Relaxed structures: In2AsP

A uniaxial stress strained In2AsP along [001]. Positive strain is tensile. The atoms and the rest of the lattice relaxed, so that the only stress is the imposed one.

In2AsP (P-4m2), -2% uniaxial strain along [001], relaxed in PBE (VASP):
{"group": "P-4m2", "cell": {"a": 4.325, "c": 5.955}, "sites": [["As", "1c", 0.5, 0.5, 0.5], ["In", "2g", 0, 0.5, 0.2413], ["P", "1a", 0, 0, 0]]}

In2AsP (P-4m2), -1% uniaxial strain along [001], relaxed in PBE (VASP):
{"group": "P-4m2", "cell": {"a": 4.309, "c": 6.016}, "sites": [["As", "1c", 0.5, 0.5, 0.5], ["In", "2g", 0, 0.5, 0.2414], ["P", "1a", 0, 0, 0]]}

In2AsP (P-4m2), +1% uniaxial strain along [001], relaxed in PBE (VASP):
{"group": "P-4m2", "cell": {"a": 4.279, "c": 6.137}, "sites": [["As", "1c", 0.5, 0.5, 0.5], ["In", "2g", 0, 0.5, 0.2415], ["P", "1a", 0, 0, 0]]}

In2AsP (P-4m2), +2% uniaxial strain along [001], relaxed in PBE (VASP):
{"group": "P-4m2", "cell": {"a": 4.265, "c": 6.198}, "sites": [["As", "1c", 0.5, 0.5, 0.5], ["In", "2g", 0, 0.5, 0.2416], ["P", "1a", 0, 0, 0]]}

In2AsP (P-4m2), +2% uniaxial strain along [001], other dimensions held, relaxed in PBE (VASP):
{"group": "P-4m2", "cell": {"a": 4.295, "c": 6.198}, "sites": [["As", "1c", 0.5, 0.5, 0.5], ["In", "2g", 0, 0.5, 0.2416], ["P", "1a", 0, 0, 0]]}
